Relaxed structures: Nb3Au

One point defect at a time was put into Nb3Au: Nb vacancy; Au vacancy. The perfect cell has 32 atoms. Its lattice was held, and the atoms relaxed.

A neutral Nb vacancy in Nb3Au (Pm-3n), 32-atom cell, relaxed in r2SCAN (VASP):
{"group": "I-4m2", "cell": {"a": 10.427, "c": 10.427}, "sites": [["Au", "8i", 0, 0.2495, 0.1212], ["Au", "8i", 0, 0.2516, 0.625], ["Nb", "2b", 0, 0, 0.5], ["Nb", "2c", 0, 0.5, 0.25], ["Nb", "2d", 0, 0.5, 0.75], ["Nb", "4e", 0, 0, 0.2423], ["Nb", "4f", 0, 0.5, 0.0004], ["Nb", "16j", 0.1241, 0.2474, 0.3733], ["Nb", "16j", 0.1257, 0.2491, 0.876]]}

A neutral Nb vacancy in Nb3Au (Pm-3n), 32-atom cell, relaxed in PBEsol (VASP):
{"group": "I-4m2", "cell": {"a": 10.338, "c": 10.338}, "sites": [["Au", "8i", 0, 0.2492, 0.1214], ["Au", "8i", 0, 0.2515, 0.6255], ["Nb", "2b", 0, 0, 0.5], ["Nb", "2c", 0, 0.5, 0.25], ["Nb", "2d", 0, 0.5, 0.75], ["Nb", "4e", 0, 0, 0.2419], ["Nb", "4f", 0, 0.5, 0.0003], ["Nb", "16j", 0.1244, 0.2476, 0.3736], ["Nb", "16j", 0.1256, 0.2491, 0.8761]]}

A neutral Au vacancy in Nb3Au (Pm-3n), 32-atom cell, relaxed in r2SCAN (VASP):
{"group": "Im-3", "cell": {"a": 10.427}, "sites": [["Au", "6b", 0, 0, 0.5], ["Au", "8c", 0.25, 0.25, 0.25], ["Nb", "24g", 0, 0.2422, 0.1252], ["Nb", "24g", 0, 0.254, 0.3745]]}

A neutral Au vacancy in Nb3Au (Pm-3n), 32-atom cell, relaxed in PBEsol (VASP):
{"group": "Im-3", "cell": {"a": 10.338}, "sites": [["Au", "6b", 0, 0, 0.5], ["Au", "8c", 0.25, 0.25, 0.25], ["Nb", "24g", 0, 0.2435, 0.1249], ["Nb", "24g", 0, 0.2532, 0.3745]]}
